Relaxed structures from a DFT study of F on Se's site in GeSe (Pnma)

They can include metastable forms and reference structures, such as a clean host or a free molecule. Learned potentials proposed many of the starting structures, and made any amorphous part.

A periodic cell (FGe24Se23, charge +1), relaxed in r2SCAN+rVV10:
48
Lattice="0 -3.7969 -9.0978 0 -11.3908 0 -10.9665 0 -4.5489" pbc="T T T"
Ge -9.625 -6.593 -13.028
Se -9.299 -12.366 -11.434
Se -9.247 -8.529 -11.404
Se -9.289 -4.612 -11.41
Ge -6.799 -12.347 -10.983
Ge -6.813 -4.564 -10.952
Ge -6.773 -8.433 -10.772
F -7.037 -14.204 -9.983
Ge -1.347 -12.377 -9.586
Ge -1.278 -4.688 -9.553
Ge -1.289 -8.656 -9.511
Se -7.08 -10.494 -9.189
Se -7.163 -6.458 -9.166
Se -3.837 -12.418 -9.061
Se -3.772 -4.796 -9.064
Se -3.792 -8.584 -9.044
Ge -9.542 -10.439 -8.614
Ge -9.612 -6.608 -8.575
Ge -10.363 -2.848 -8.182
Ge -4.195 -10.507 -7.402
Ge -4.131 -6.693 -7.37
Ge -4.137 -2.919 -7.372
Se -9.276 -12.308 -6.886
Se -9.18 -8.515 -6.944
Se -1.682 -10.487 -6.761
Se -1.636 -6.675 -6.756
Se -9.365 -4.749 -6.806
Se -1.672 -2.871 -6.76
Ge -6.793 -12.354 -6.268
Ge -6.717 -8.47 -6.291
Ge -6.842 -4.619 -6.274
Ge -1.342 -12.356 -5.092
Ge -1.275 -8.58 -5.084
Ge -1.322 -4.772 -5.095
Se -7.123 -10.41 -4.642
Se -7.056 -6.568 -4.586
Se -3.785 -12.407 -4.479
Se -3.74 -8.598 -4.478
Se -3.76 -4.793 -4.471
Se -7.152 -2.789 -4.513
Ge -9.621 -10.41 -4.102
Ge -9.556 -6.631 -4.005
Ge -4.091 -10.498 -2.792
Ge -4.096 -6.722 -2.798
Ge -4.111 -2.918 -2.822
Se -1.62 -10.465 -2.201
Se -1.63 -6.686 -2.163
Se -1.586 -2.877 -2.096

A periodic cell (FGe24Se23, charge -1), relaxed in r2SCAN+rVV10:
48
Lattice="0 -3.7969 -9.0978 0 -11.3908 0 -10.9665 0 -4.5489" pbc="T T T"
Ge -9.485 -6.552 -12.979
Se -9.256 -12.323 -11.458
Se -9.119 -8.532 -11.429
Se -8.896 -4.647 -11.403
Ge -6.65 -8.605 -10.7
Ge -6.39 -4.492 -10.63
Ge -6.941 -12.765 -10.391
Se -3.801 -12.474 -9.072
Se -7.02 -6.596 -9.107
F -7.814 -13.566 -8.957
Se -7.148 -10.469 -9.021
Se -3.746 -8.65 -9.045
Se -3.725 -4.902 -9.035
Ge -9.531 -6.529 -8.693
Ge -9.648 -10.427 -8.552
Ge -10.37 -2.786 -8.173
Ge -4.095 -10.565 -7.392
Ge -4.041 -2.998 -7.369
Ge -3.97 -6.76 -7.234
Se -9.352 -8.44 -6.967
Se -1.44 -6.816 -6.857
Se -9.329 -4.726 -6.867
Se -1.593 -10.605 -6.767
Se -1.578 -2.95 -6.784
Se -9.47 -12.236 -6.73
Ge -6.93 -12.19 -6.458
Ge -6.85 -8.466 -6.497
Ge -6.808 -4.661 -6.428
Ge -1.361 -12.472 -5.078
Ge -1.224 -8.677 -5.117
Ge -1.337 -4.897 -5.114
Se -7.115 -10.329 -4.738
Se -7.032 -6.591 -4.732
Se -3.755 -4.912 -4.73
Se -7.077 -2.759 -4.684
Se -3.913 -12.41 -4.57
Se -3.725 -8.654 -4.612
Ge -9.549 -10.451 -4.005
Ge -9.498 -6.608 -4.046
Ge -4.171 -10.52 -2.953
Ge -4.136 -6.682 -3.021
Ge -5.154 -2.597 -2.967
Se -1.714 -10.539 -2.253
Se -1.682 -6.742 -2.287
Se -1.624 -2.939 -2.2
Ge -1.359 -8.62 -0.6
Ge -1.285 -4.865 -0.561
Ge -1.251 -1.031 -0.563

A periodic cell (FGe24Se23, atomic moments summing to 0.5 μB), relaxed in r2SCAN+rVV10:
48
Lattice="0 -3.7969 -9.0978 0 -11.3908 0 -10.9665 0 -4.5489" pbc="T T T"
Se -9.293 -12.355 -11.462
Se -9.203 -8.561 -11.448
Se -8.997 -4.712 -11.408
Ge -6.762 -8.589 -10.76
Ge -6.519 -4.743 -10.713
Ge -6.921 -12.635 -10.514
F -7.614 -13.627 -9.11
Se -3.749 -12.419 -9.062
Se -7.159 -10.46 -9.114
Se -3.729 -8.603 -9.062
Se -7.081 -6.655 -9.127
Se -3.702 -4.857 -9.068
Ge -9.645 -10.443 -8.562
Ge -9.595 -6.58 -8.647
Ge -10.344 -2.802 -8.208
Ge -4.078 -10.518 -7.386
Ge -4.065 -2.951 -7.403
Ge -4.037 -6.731 -7.342
Se -9.314 -8.489 -6.947
Se -9.32 -4.741 -6.886
Se -9.374 -12.285 -6.79
Se -1.546 -6.715 -6.759
Se -1.599 -10.522 -6.731
Se -1.63 -2.911 -6.739
Ge -6.847 -12.256 -6.43
Ge -6.814 -8.501 -6.414
Ge -6.796 -4.733 -6.428
Ge -1.38 -12.408 -5.054
Ge -1.283 -8.601 -5.056
Ge -1.406 -4.81 -5.044
Se -7.105 -10.39 -4.712
Se -7.062 -6.63 -4.692
Se -7.043 -2.83 -4.704
Se -3.902 -12.35 -4.564
Se -3.865 -4.861 -4.61
Se -3.763 -8.606 -4.517
Ge -9.545 -6.661 -4.063
Ge -9.546 -10.481 -4.026
Ge -9.486 -2.809 -3.939
Ge -4.886 -2.791 -3.093
Ge -4.156 -6.687 -2.881
Ge -4.128 -10.484 -2.833
Se -1.634 -10.495 -2.25
Se -1.667 -6.691 -2.256
Se -1.607 -2.889 -2.216
Ge -1.287 -8.578 -0.58
Ge -1.259 -4.798 -0.56
Ge -1.214 -0.984 -0.56

A periodic cell (FGe24Se23, charge +1), relaxed in r2SCAN+rVV10:
48
Lattice="0 -3.7969 -9.0978 0 -11.3908 0 -10.9665 0 -4.5489" pbc="T T T"
Ge -9.635 -10.438 -13.075
Ge -9.661 -6.58 -13.07
Se -9.317 -12.376 -11.414
Se -9.318 -8.503 -11.423
Se -9.322 -4.648 -11.427
Ge -6.815 -12.068 -11.119
Ge -6.831 -8.34 -10.839
Ge -6.831 -4.519 -10.833
F -7.142 -3.054 -9.736
Ge -1.373 -12.394 -9.58
Ge -1.289 -4.707 -9.556
Ge -1.292 -8.646 -9.528
Se -7.097 -10.387 -9.262
Se -3.872 -12.429 -9.071
Se -7.189 -6.486 -9.146
Se -3.785 -4.818 -9.058
Se -3.792 -8.592 -9.046
Ge -9.562 -10.434 -8.624
Ge -9.629 -6.623 -8.548
Ge -10.297 -2.857 -8.204
Ge -4.2 -10.514 -7.413
Ge -4.129 -6.71 -7.358
Ge -4.175 -2.933 -7.386
Se -9.227 -12.314 -6.932
Se -9.207 -8.537 -6.922
Se -1.698 -10.497 -6.772
Se -1.633 -6.697 -6.767
Se -9.332 -4.758 -6.798
Se -1.709 -2.878 -6.768
Ge -6.743 -12.346 -6.263
Ge -6.743 -8.49 -6.255
Ge -6.821 -4.641 -6.21
Ge -1.368 -12.365 -5.101
Ge -1.278 -8.595 -5.088
Ge -1.299 -4.786 -5.122
Se -7.123 -10.427 -4.627
Se -3.807 -12.42 -4.47
Se -3.748 -8.605 -4.479
Se -7.093 -6.629 -4.487
Se -3.749 -4.813 -4.475
Se -7.162 -2.786 -4.527
Ge -9.624 -10.434 -4.09
Ge -4.124 -10.505 -2.786
Ge -4.084 -6.728 -2.807
Ge -4.094 -2.941 -2.813
Se -1.644 -10.483 -2.192
Se -1.635 -6.696 -2.162
Se -1.564 -2.881 -2.122

A periodic cell (FGe24Se23, charge +1), relaxed in r2SCAN+rVV10:
48
Lattice="0 -3.7969 -9.0978 0 -11.3908 0 -10.9665 0 -4.5489" pbc="T T T"
Ge -9.65 -10.464 -13.029
Ge -9.668 -6.579 -13.008
Se -9.293 -12.397 -11.369
Se -9.312 -8.52 -11.388
Se -9.303 -4.649 -11.361
Ge -6.772 -12.035 -11.139
Ge -6.819 -8.345 -10.815
Ge -6.791 -4.555 -10.775
Ge -1.36 -12.421 -9.57
F -7.039 -3.155 -9.594
Ge -1.275 -8.67 -9.51
Ge -1.269 -4.722 -9.547
Se -7.074 -10.397 -9.254
Se -3.863 -12.449 -9.072
Se -7.171 -6.516 -9.109
Se -3.77 -4.852 -9.058
Se -3.778 -8.616 -9.033
Ge -9.549 -10.454 -8.629
Ge -9.618 -6.648 -8.53
Ge -10.308 -2.882 -8.197
Ge -4.21 -10.54 -7.409
Ge -4.21 -2.962 -7.406
Ge -4.135 -6.736 -7.349
Se -9.239 -12.329 -6.929
Se -9.214 -8.57 -6.91
Se -9.347 -4.783 -6.78
Se -1.715 -10.531 -6.736
Se -1.641 -6.722 -6.737
Se -1.746 -2.9 -6.747
Ge -6.766 -12.366 -6.259
Ge -6.755 -8.514 -6.228
Ge -6.842 -4.655 -6.196
Ge -1.394 -12.4 -5.069
Ge -1.293 -8.624 -5.058
Ge -1.323 -4.801 -5.1
Se -7.127 -10.452 -4.607
Se -3.758 -8.625 -4.455
Se -7.107 -6.647 -4.457
Se -3.765 -4.834 -4.451
Se -7.179 -2.798 -4.52
Se -3.832 -12.442 -4.442
Ge -9.615 -10.451 -4.037
Ge -4.128 -10.527 -2.756
Ge -4.076 -6.749 -2.779
Ge -4.098 -2.966 -2.781
Se -1.636 -10.505 -2.186
Se -1.625 -6.719 -2.149
Se -1.556 -2.907 -2.101

A periodic cell (FGe24Se23, atomic moments summing to 0.5 μB), relaxed in r2SCAN+rVV10:
48
Lattice="0 -3.7969 -9.0978 0 -11.3908 0 -10.9665 0 -4.5489" pbc="T T T"
Ge -9.63 -6.548 -13.049
Se -9.308 -12.329 -11.451
Se -9.294 -8.504 -11.448
Se -9.29 -4.624 -11.385
Ge -6.794 -12.035 -11.191
Ge -6.823 -8.425 -10.801
Ge -6.803 -4.511 -10.702
Ge -1.368 -12.354 -9.597
Ge -1.286 -4.659 -9.589
Ge -1.308 -8.631 -9.528
F -7.145 -3.286 -9.374
Se -7.124 -10.415 -9.229
Se -3.866 -12.384 -9.101
Se -3.815 -8.566 -9.067
Se -7.184 -6.544 -9.124
Se -3.791 -4.788 -9.081
Ge -9.598 -10.421 -8.638
Ge -9.64 -6.632 -8.581
Ge -10.425 -2.846 -8.253
Ge -4.232 -10.49 -7.43
Ge -4.169 -6.676 -7.386
Ge -4.217 -2.897 -7.413
Se -9.337 -12.305 -6.945
Se -9.265 -8.526 -6.926
Se -9.414 -4.737 -6.856
Se -1.714 -10.45 -6.785
Se -1.669 -6.671 -6.781
Se -1.719 -2.84 -6.798
Ge -6.856 -12.368 -6.369
Ge -6.914 -4.609 -6.372
Ge -6.796 -8.467 -6.298
Ge -1.333 -4.734 -5.15
Ge -1.362 -12.331 -5.118
Ge -1.325 -8.562 -5.089
Se -7.15 -10.439 -4.692
Se -7.185 -2.78 -4.603
Se -3.817 -12.39 -4.494
Se -3.788 -8.569 -4.482
Se -7.077 -6.587 -4.54
Se -3.77 -4.762 -4.504
Ge -9.616 -10.425 -4.06
Ge -9.605 -6.622 -4.04
Ge -4.173 -10.482 -2.787
Ge -4.138 -6.676 -2.823
Ge -4.143 -2.891 -2.846
Se -1.658 -10.437 -2.213
Se -1.671 -6.658 -2.181
Se -1.61 -2.856 -2.132

A periodic cell (FGe24Se23, atomic moments summing to 0.5 μB), relaxed in r2SCAN+rVV10:
48
Lattice="0 -3.7969 -9.0978 0 -11.3908 0 -10.9665 0 -4.5489" pbc="T T T"
Ge -9.586 -6.565 -13.071
Se -9.284 -12.352 -11.474
Se -9.279 -8.515 -11.46
Se -9.226 -4.66 -11.388
Ge -6.777 -12.095 -11.135
Ge -6.815 -8.472 -10.793
Ge -6.747 -4.555 -10.686
Ge -1.374 -12.402 -9.596
Ge -1.283 -4.703 -9.587
Ge -1.305 -8.675 -9.535
F -7.067 -3.334 -9.355
Se -7.126 -10.442 -9.21
Se -3.874 -12.42 -9.111
Se -3.811 -8.611 -9.079
Se -7.186 -6.584 -9.123
Se -3.79 -4.847 -9.085
Ge -9.601 -10.447 -8.636
Ge -9.651 -6.643 -8.592
Ge -10.441 -2.867 -8.267
Ge -4.22 -10.529 -7.433
Ge -4.143 -6.731 -7.379
Ge -4.212 -2.944 -7.431
Se -9.335 -12.336 -6.956
Se -9.286 -8.542 -6.929
Se -9.409 -4.752 -6.874
Se -1.697 -10.496 -6.798
Se -1.641 -6.702 -6.789
Se -1.699 -2.887 -6.808
Ge -6.852 -12.388 -6.386
Ge -6.906 -4.641 -6.388
Ge -6.808 -8.489 -6.335
Ge -1.321 -4.774 -5.154
Ge -1.331 -12.38 -5.138
Ge -1.309 -8.601 -5.106
Se -7.123 -10.451 -4.707
Se -7.064 -6.621 -4.583
Se -7.144 -2.801 -4.619
Se -3.793 -12.424 -4.528
Se -3.781 -8.614 -4.51
Se -3.77 -4.813 -4.538
Ge -9.579 -10.461 -4.057
Ge -9.582 -6.631 -4.053
Ge -4.122 -2.931 -2.886
Ge -4.169 -10.527 -2.82
Ge -4.139 -6.725 -2.847
Se -1.664 -10.484 -2.212
Se -1.673 -6.705 -2.177
Se -1.586 -2.894 -2.146

A periodic cell (FGe24Se23, charge -1), relaxed in r2SCAN+rVV10:
48
Lattice="0 -3.7969 -9.0978 0 -11.3908 0 -10.9665 0 -4.5489" pbc="T T T"
Ge -9.514 -6.591 -12.989
Se -9.195 -12.356 -11.402
Se -9.115 -8.53 -11.4
Se -8.968 -4.666 -11.425
Ge -6.653 -8.563 -10.657
Ge -6.507 -4.492 -10.698
Ge -6.86 -12.858 -10.352
Se -7.03 -6.533 -9.089
Se -3.761 -12.435 -9.046
Se -7.085 -10.448 -9.006
Se -3.712 -8.615 -9.025
Se -3.71 -4.861 -9.027
F -7.69 -13.562 -8.847
Ge -9.541 -6.524 -8.652
Ge -9.579 -10.41 -8.558
Ge -10.375 -2.77 -8.147
Ge -4.064 -10.527 -7.369
Ge -4.031 -2.964 -7.354
Ge -3.954 -6.72 -7.234
Se -9.307 -8.432 -6.947
Se -1.43 -6.77 -6.828
Se -9.34 -4.72 -6.837
Se -9.445 -12.21 -6.727
Se -1.564 -10.572 -6.723
Se -1.581 -2.91 -6.743
Ge -6.911 -12.178 -6.453
Ge -6.808 -8.46 -6.459
Ge -6.817 -4.662 -6.425
Ge -1.197 -8.632 -5.088
Ge -1.339 -4.857 -5.078
Ge -1.395 -12.437 -5.023
Se -7.104 -10.325 -4.714
Se -7.008 -6.578 -4.707
Se -3.754 -4.875 -4.698
Se -7.094 -2.754 -4.689
Se -3.695 -8.61 -4.583
Se -3.938 -12.358 -4.539
Ge -9.546 -10.424 -4.005
Ge -9.463 -6.641 -3.987
Ge -4.111 -6.645 -2.988
Ge -5.188 -2.572 -2.97
Ge -4.133 -10.456 -2.907
Se -1.653 -6.705 -2.26
Se -1.671 -10.503 -2.237
Se -1.602 -2.9 -2.17
Ge -1.315 -8.585 -0.578
Ge -1.248 -4.826 -0.536
Ge -1.235 -0.988 -0.531

A periodic cell (FGe24Se23, charge -1), relaxed in r2SCAN+rVV10:
48
Lattice="0 -3.7969 -9.0978 0 -11.3908 0 -10.9665 0 -4.5489" pbc="T T T"
Ge -9.552 -6.573 -12.992
Se -9.237 -12.349 -11.389
Se -9.177 -8.528 -11.412
Se -8.973 -4.665 -11.42
Ge -6.711 -8.551 -10.687
Ge -6.498 -4.497 -10.682
Ge -6.854 -12.732 -10.383
Se -3.808 -12.458 -9.053
Se -7.065 -6.553 -9.095
Se -7.129 -10.424 -9.024
Se -3.747 -8.641 -9.038
Se -3.745 -4.887 -9.042
F -7.568 -13.519 -8.865
Ge -9.577 -6.533 -8.656
Ge -9.629 -10.419 -8.561
Ge -10.431 -2.798 -8.154
Ge -4.096 -10.548 -7.374
Ge -4.071 -2.991 -7.365
Ge -3.989 -6.744 -7.241
Se -9.352 -8.443 -6.95
Se -9.462 -12.225 -6.752
Se -1.459 -6.798 -6.849
Se -9.368 -4.729 -6.843
Se -1.614 -2.938 -6.763
Se -1.596 -10.596 -6.741
Ge -6.928 -12.19 -6.454
Ge -6.851 -8.455 -6.452
Ge -6.844 -4.665 -6.416
Ge -1.228 -8.657 -5.102
Ge -1.367 -4.884 -5.102
Ge -1.423 -12.465 -5.045
Se -7.126 -10.33 -4.713
Se -7.058 -6.581 -4.7
Se -3.782 -4.896 -4.714
Se -7.124 -2.757 -4.688
Se -3.964 -12.386 -4.571
Se -3.732 -8.633 -4.604
Ge -9.56 -10.425 -3.994
Ge -9.521 -6.65 -3.987
Ge -4.149 -6.67 -3.009
Ge -5.21 -2.591 -2.974
Ge -4.19 -10.492 -2.94
Se -1.721 -10.529 -2.255
Se -1.693 -6.73 -2.275
Se -1.643 -2.923 -2.188
Ge -1.362 -8.614 -0.596
Ge -1.289 -4.852 -0.548
Ge -1.272 -1.005 -0.55

A periodic cell (FGe48Se47, charge +1), relaxed in r2SCAN+rVV10:
96
Lattice="-10.9665 0 9.0978 10.9665 0 9.0978 0 11.3908 9.0978" pbc="T T T"
Se -1.649 0.942 2.298
Ge -1.395 2.84 3.987
Ge 1.361 4.743 5.075
Ge 0.608 0.964 5.438
Ge -4.155 0.942 6.241
Se 1.589 2.884 6.822
Se 1.637 6.655 6.776
Se -1.591 0.948 6.947
Se -1.618 4.759 6.866
Ge 4.116 2.817 7.372
Ge -1.316 2.932 8.626
Ge -1.351 6.663 8.562
Se -7.117 0.967 9.032
Se 3.863 4.744 9.04
Se 3.856 0.97 9.121
Se -3.823 2.842 9.122
Se 7.091 2.84 9.129
Se -3.854 6.64 9.149
Ge -9.622 0.966 9.614
Ge 1.362 4.776 9.641
Ge 1.356 0.977 9.668
Ge 1.371 8.589 9.661
Ge -4.09 0.941 10.825
Ge 6.808 0.942 10.826
Ge -4.124 4.736 10.834
Ge 6.831 4.734 10.836
Ge -4.135 8.539 10.839
Se 1.645 6.686 11.34
Se -1.611 0.942 11.416
Se -9.331 2.811 11.363
Se 1.621 2.886 11.356
Se -1.637 4.745 11.432
Se -1.618 8.541 11.418
Se 1.635 10.512 11.359
Ge -6.843 2.777 11.828
Ge 4.123 2.895 11.914
Ge -6.829 6.625 11.918
Ge 4.14 6.729 11.932
F -7.116 0.937 12.853
Ge -1.386 2.84 13.131
Ge -1.365 6.641 13.136
Ge -1.389 10.437 13.091
Se 3.87 0.972 13.605
Se -7.108 4.66 13.591
Se 3.87 4.798 13.616
Se -7.1 8.543 13.608
Se 3.853 8.677 13.606
Se -3.897 2.822 13.686
Se 7.097 2.849 13.689
Se -3.869 6.64 13.692
Se 7.1 6.639 13.692
Se -3.869 10.434 13.686
Ge 1.369 0.973 14.178
Ge 1.37 4.782 14.173
Ge 1.363 8.584 14.188
Ge -4.108 0.942 15.409
Ge -4.146 4.733 15.383
Ge 6.839 4.751 15.41
Ge -4.134 8.528 15.406
Ge 6.823 8.541 15.383
Se 1.628 2.881 15.875
Se 1.636 6.669 15.888
Se 1.581 10.443 15.937
Se -1.614 0.94 15.959
Se -1.641 4.73 15.951
Se -1.625 8.521 15.966
Se 9.328 8.544 15.955
Ge 4.12 2.878 16.439
Ge -6.836 6.654 16.443
Ge -6.851 10.45 16.434
Ge 4.131 6.676 16.453
Ge 4.109 10.513 16.47
Ge -1.368 2.838 17.658
Ge -1.358 6.612 17.657
Ge -1.316 10.348 17.723
Ge 9.598 10.433 17.662
Se -7.098 8.567 18.15
Se 3.862 8.585 18.141
Se 3.872 4.752 18.165
Se -3.859 6.636 18.24
Se -3.823 10.439 18.22
Se 7.091 10.436 18.228
Ge 1.359 8.567 18.735
Ge 1.371 4.744 18.762
Ge -4.125 8.536 19.929
Se 1.64 6.654 20.436
Se 1.615 10.454 20.45
Se -1.618 4.736 20.511
Se -1.632 8.532 20.521
Ge -6.835 10.597 20.939
Ge 4.119 10.45 21.004
Ge -1.362 6.639 22.226
Ge -1.381 10.432 22.225
Se -3.892 10.455 22.785
Ge 1.366 8.551 23.267
Se 1.625 10.452 24.969

A periodic cell (FGe48Se47, charge -1), relaxed in r2SCAN+rVV10:
96
Lattice="-10.9665 0 9.0978 10.9665 0 9.0978 0 11.3908 9.0978" pbc="T T T"
Se -1.614 0.935 2.307
Ge -1.348 2.889 3.946
F 3.259 1.623 4.827
Ge 1.367 4.785 5.154
Ge 0.745 1.057 5.495
Ge -4.104 0.995 6.259
Se 1.651 6.705 6.829
Se -1.622 4.775 6.891
Se -1.581 0.946 6.999
Se 1.521 2.959 6.996
Ge 4.059 2.833 7.375
Ge -1.343 2.932 8.645
Ge -1.363 6.664 8.589
Se -7.134 0.991 9.061
Se 3.869 0.958 9.128
Se 7.113 2.778 9.087
Se 3.869 4.764 9.07
Se -3.845 2.905 9.158
Se -3.863 6.655 9.196
Ge -9.634 0.93 9.677
Ge 1.376 0.96 9.664
Ge 1.36 4.8 9.67
Ge 1.301 8.598 9.743
Ge 6.831 4.789 10.674
Ge 6.849 0.942 10.829
Ge -4.074 0.994 10.846
Ge -4.124 4.763 10.899
Ge -4.123 8.555 10.874
Se -1.573 0.926 11.344
Se 1.636 2.883 11.349
Se -9.328 2.771 11.39
Se 1.631 6.701 11.395
Se 1.795 10.471 11.361
Se -1.627 4.755 11.482
Se -1.604 8.553 11.472
Ge 4.144 2.885 11.893
Ge -6.824 6.563 11.998
Ge 4.134 6.727 11.988
Ge -6.943 2.316 12.365
Ge -1.399 2.787 13.129
Ge -1.365 10.463 13.14
Ge -1.358 6.64 13.193
Se 3.878 0.972 13.59
Se 3.898 4.775 13.627
Se 7.141 6.646 13.639
Se -7.1 8.551 13.623
Se -3.889 2.789 13.683
Se 7.133 2.88 13.669
Se -7.118 4.718 13.714
Se 3.912 8.655 13.671
Se -3.844 10.458 13.723
Se -3.853 6.642 13.756
Ge 1.369 0.979 14.174
Ge 1.388 4.784 14.178
Ge 1.413 8.619 14.186
Ge -4.104 0.882 15.347
Ge 6.836 8.518 15.326
Ge 6.849 4.797 15.362
Ge -4.085 4.743 15.497
Ge -4.089 8.538 15.458
Se -1.607 0.874 15.946
Se 1.651 2.879 15.872
Se -1.564 4.646 15.871
Se 1.656 6.679 15.872
Se -1.604 8.531 16.005
Se 9.343 8.531 15.967
Se 1.591 10.466 15.966
Ge -6.786 6.6 16.407
Ge -6.822 10.543 16.422
Ge 4.146 2.888 16.475
Ge 4.142 6.661 16.493
Ge 4.109 10.483 16.472
Ge -1.342 2.784 17.622
Ge -1.419 6.542 17.644
Ge 9.611 10.402 17.668
Ge -1.472 10.286 17.853
Se -3.875 6.542 18.02
Se -7.133 8.579 18.089
Se 3.875 4.746 18.196
Se 3.828 8.571 18.162
Se 7.105 10.42 18.247
Se -4.001 10.557 18.18
Ge 1.38 4.689 18.803
Ge 1.287 8.52 18.804
Ge -5.18 8.885 19.792
Se -1.616 4.754 20.435
Se -1.679 8.526 20.422
Se 1.649 6.611 20.481
Se 1.632 10.441 20.472
Ge 4.132 10.431 21.004
Ge -6.666 10.684 21.1
Ge -1.297 6.705 22.084
Ge -1.28 10.337 22.075
Se -3.817 10.405 22.73
Ge 1.368 8.568 23.29
Se 1.644 10.475 24.976

A periodic cell (FGe48Se47, atomic moments summing to 0.5 μB), relaxed in r2SCAN+rVV10:
96
Lattice="-10.9665 0 9.0978 10.9665 0 9.0978 0 11.3908 9.0978" pbc="T T T"
Se -1.668 0.945 2.28
Ge -1.384 2.855 3.958
F 3.444 1.599 4.651
Ge 1.332 4.779 5.099
Ge 0.719 1.016 5.421
Ge -4.156 0.959 6.225
Se 1.59 6.686 6.789
Se -1.592 0.955 6.91
Se 1.521 2.931 6.89
Se -1.655 4.758 6.868
Ge 4.052 2.845 7.327
Ge -1.35 2.919 8.614
Ge -1.371 6.658 8.567
Se 3.84 4.761 9.033
Se -7.12 0.956 9.063
Se 3.842 0.97 9.077
Se -3.856 2.839 9.128
Se 7.076 2.854 9.115
Se -3.88 6.639 9.147
Ge 1.35 0.964 9.643
Ge 1.347 4.782 9.641
Ge -9.619 0.939 9.672
Ge 1.351 8.583 9.652
Ge -4.125 0.945 10.844
Ge 6.788 0.956 10.811
Ge -4.152 4.735 10.841
Ge 6.801 4.755 10.815
Ge -4.158 8.544 10.832
Se 1.608 2.871 11.333
Se 1.623 6.681 11.347
Se -1.622 0.946 11.416
Se -9.37 2.809 11.382
Se -1.652 4.745 11.424
Se -1.639 8.541 11.408
Se 1.688 10.461 11.372
Ge 4.108 2.876 11.898
Ge -6.866 6.614 11.929
Ge 4.119 6.702 11.938
Ge 4.186 10.461 11.906
Ge -6.939 2.544 12.265
Ge -1.392 2.841 13.121
Ge -1.376 6.642 13.125
Ge -1.393 10.444 13.077
Se 3.852 0.962 13.593
Se 3.847 4.763 13.608
Se -7.123 8.551 13.602
Se 3.86 8.595 13.631
Se -3.906 2.826 13.692
Se 7.091 2.86 13.663
Se -7.144 4.753 13.654
Se -3.879 6.644 13.684
Se 7.093 6.648 13.687
Se -3.879 10.442 13.671
Ge 1.352 0.967 14.18
Ge 1.349 4.76 14.182
Ge 1.357 8.574 14.175
Ge -4.132 0.946 15.412
Ge -4.165 4.743 15.386
Ge 6.808 4.752 15.386
Ge -4.153 8.538 15.391
Ge 6.812 8.544 15.386
Se 1.613 2.863 15.882
Se 1.611 6.66 15.883
Se -1.641 8.532 15.949
Se 1.582 10.449 15.917
Se -1.638 0.951 15.97
Se -1.656 4.741 15.953
Se 9.317 8.542 15.96
Ge -6.87 6.668 16.43
Ge 4.1 10.497 16.44
Ge 4.108 2.853 16.47
Ge 4.106 6.639 16.464
Ge -6.861 10.463 16.453
Ge -1.376 2.855 17.666
Ge -1.38 6.632 17.655
Ge -1.339 10.369 17.695
Ge 9.59 10.436 17.663
Se -7.119 8.565 18.147
Se 3.842 8.573 18.131
Se 3.853 4.734 18.183
Se -3.888 6.646 18.216
Se 7.076 10.441 18.221
Se -3.847 10.462 18.21
Ge 1.339 8.548 18.73
Ge 1.356 4.702 18.77
Ge -4.19 8.573 19.918
Se 1.606 6.642 20.433
Se 1.603 10.448 20.435
Se -1.646 4.758 20.489
Se -1.658 8.552 20.521
Ge 4.104 10.442 20.992
Ge -1.369 6.653 22.206
Ge -1.375 10.442 22.221
Se -3.889 10.46 22.796
Ge 1.341 8.567 23.269
Se 1.61 10.459 24.97

A periodic cell (FGe48Se47, charge +1), relaxed in r2SCAN+rVV10:
96
Lattice="-10.9665 0 9.0978 10.9665 0 9.0978 0 11.3908 9.0978" pbc="T T T"
Se -1.653 0.958 2.295
F 3.832 0.678 3.989
Ge -1.4 2.853 3.992
Ge 1.35 4.769 5.041
Ge 0.655 0.971 5.413
Ge -4.131 0.943 6.246
Se 1.617 2.904 6.778
Se 1.636 6.662 6.752
Se -1.574 0.96 6.934
Se -1.61 4.766 6.866
Ge 4.141 2.851 7.36
Ge -1.306 2.933 8.618
Ge -1.346 6.67 8.567
Se 3.864 4.768 9.036
Se -7.116 0.957 9.054
Se 3.859 1.007 9.102
Se -3.818 2.844 9.134
Se 7.089 2.848 9.123
Se -3.857 6.644 9.154
Ge -9.62 0.954 9.648
Ge 1.364 4.79 9.64
Ge 1.358 1.014 9.664
Ge 1.37 8.598 9.659
Ge -4.11 0.938 10.841
Ge 6.804 0.944 10.822
Ge -4.103 4.738 10.841
Ge 6.821 4.74 10.83
Ge -4.135 8.547 10.846
Se 1.641 6.691 11.343
Se -1.621 0.949 11.423
Se -9.337 2.807 11.412
Se 1.619 2.907 11.364
Se -1.628 4.748 11.442
Se -1.618 8.545 11.413
Se 1.641 10.488 11.368
Ge -6.844 3.065 11.674
Ge 4.12 2.923 11.925
Ge -6.844 6.753 11.88
Ge 4.134 6.735 11.954
Ge 4.158 10.625 11.962
Ge -1.396 2.839 13.145
Ge -1.361 6.653 13.14
Ge -1.364 10.446 13.076
Se -7.107 4.77 13.512
Se 3.863 1.011 13.629
Se 3.866 4.808 13.636
Se -7.112 8.604 13.615
Se -3.908 2.829 13.684
Se 7.095 2.853 13.687
Se -3.867 6.649 13.689
Se 7.106 6.639 13.695
Se 3.86 8.631 13.661
Se -3.85 10.44 13.685
Ge 1.36 0.998 14.202
Ge 1.37 4.793 14.208
Ge 1.372 8.575 14.225
Ge -4.122 0.947 15.405
Ge -4.149 4.742 15.382
Ge 6.846 4.749 15.416
Ge -4.132 8.538 15.404
Ge 6.821 8.537 15.389
Se 1.625 2.896 15.91
Se -1.643 4.74 15.949
Se 1.588 10.46 15.946
Se -1.624 0.949 15.963
Se 1.64 6.662 15.95
Se -1.623 8.533 15.97
Se 9.325 8.553 15.96
Ge -6.834 6.68 16.438
Ge -6.855 10.46 16.437
Ge 4.119 2.878 16.493
Ge 4.134 6.694 16.518
Ge 4.117 10.545 16.456
Ge -1.371 2.847 17.66
Ge -1.365 6.622 17.661
Ge -1.325 10.366 17.726
Ge 9.598 10.444 17.671
Se -7.095 8.569 18.146
Se -3.866 6.637 18.23
Se 3.86 8.626 18.154
Se -3.834 10.446 18.221
Se 7.089 10.438 18.222
Se 3.858 4.727 18.277
Ge 1.342 8.608 18.73
Ge 1.319 4.751 18.812
Ge -4.139 8.537 19.926
Se 1.612 6.704 20.444
Se 1.617 10.495 20.449
Se -1.625 4.745 20.508
Se -1.64 8.539 20.523
Ge 4.121 10.509 21.017
Ge -1.361 6.646 22.227
Ge -1.378 10.439 22.226
Se -3.891 10.448 22.792
Ge 1.349 8.58 23.275
Se 1.613 10.471 24.986
